Relaxed structures: AlSb

Biaxial strain was applied to AlSb in the (001) plane. Positive strain is tensile. The atoms and the rest of the lattice relaxed, so that the only stress is the imposed one.

AlSb (F-43m), -1.2% biaxial strain in the (001) plane, relaxed in PBE (VASP):
{"group": "I-4m2", "cell": {"a": 4.354, "c": 6.302}, "sites": [["Al", "2a", 0, 0, 0], ["Sb", "2c", 0, 0.5, 0.25]]}

AlSb (F-43m), -2.4% biaxial strain in the (001) plane, relaxed in PBE (VASP):
{"group": "I-4m2", "cell": {"a": 4.301, "c": 6.37}, "sites": [["Al", "2a", 0, 0, 0], ["Sb", "2c", 0, 0.5, 0.25]]}

AlSb (F-43m), -3.6% biaxial strain in the (001) plane, relaxed in PBE (VASP):
{"group": "I-4m2", "cell": {"a": 4.248, "c": 6.438}, "sites": [["Al", "2a", 0, 0, 0], ["Sb", "2c", 0, 0.5, 0.25]]}

AlSb (F-43m), -3.6% biaxial strain in the (001) plane, relaxed in LDA (Quantum ESPRESSO):
{"group": "I-4m2", "cell": {"a": 4.162, "c": 6.32}, "sites": [["Al", "2a", 0, 0, 0], ["Sb", "2c", 0, 0.5, 0.25]]}

AlSb (F-43m), -3.6% biaxial strain in the (001) plane, other dimensions held, relaxed in PBE (VASP):
{"group": "I-4m2", "cell": {"a": 4.248, "c": 6.232}, "sites": [["Al", "2a", 0, 0, 0], ["Sb", "2c", 0, 0.5, 0.25]]}
